Computed properties of In3Cu5O4 (C2)

The starting structure is that of Cu2O (Pn-3m), with 3/8 of the Cu replaced by In in one ordered arrangement.

Structure relaxed by PBEsol in the program Quantum ESPRESSO. Relaxed separately: the machine-learned potential SevenNet-l3i5.

Computing times, on virtual CPUs of a shared server
Method | k-points | One run
PBEsol (Quantum ESPRESSO) | 7×7×4 | 4.6 min on 16 CPUs
LAK (VASP) | 7×7×4 | not given
SevenNet-l3i5 | n/a | under 1 s on 1 CPU
One run is the wall time to compute the 12-atom cell from scratch, at fixed geometry with those k-points, plus any analysis of its bands, orbitals and charges, which differs between methods.

{"space_group": "C2 (No. 5)", "abc_angstrom": [5.879, 7.457, 8.675], "angles": [90, 96.42, 90], "sites": [["O", "4c", 0.1976, 0.7118, 0.1688], ["O", "4c", 0.23, 0.2887, 0.3786], ["Cu", "4c", 0.2074, 0.5007, 0.2719], ["Cu", "2a", 0, 0.6146, 0], ["Cu", "2b", 0, 0.3134, 0.5], ["Cu", "2b", 0, 0.8125, 0.5], ["In", "2a", 0, 0.2628, 0], ["In", "4c", 0.1981, 0.9972, 0.2386]]}

At 0 K, SevenNet-l3i5 finds it unstable, with imaginary vibration at the zone centre (down to 43i cm⁻¹).

Property | PBEsol | SevenNet-l3i5
Formation energy (eV/atom) | −0.439 | −0.453
Volume per atom (Å³) | 15.75 | 16.17

It has no band gap in PBEsol.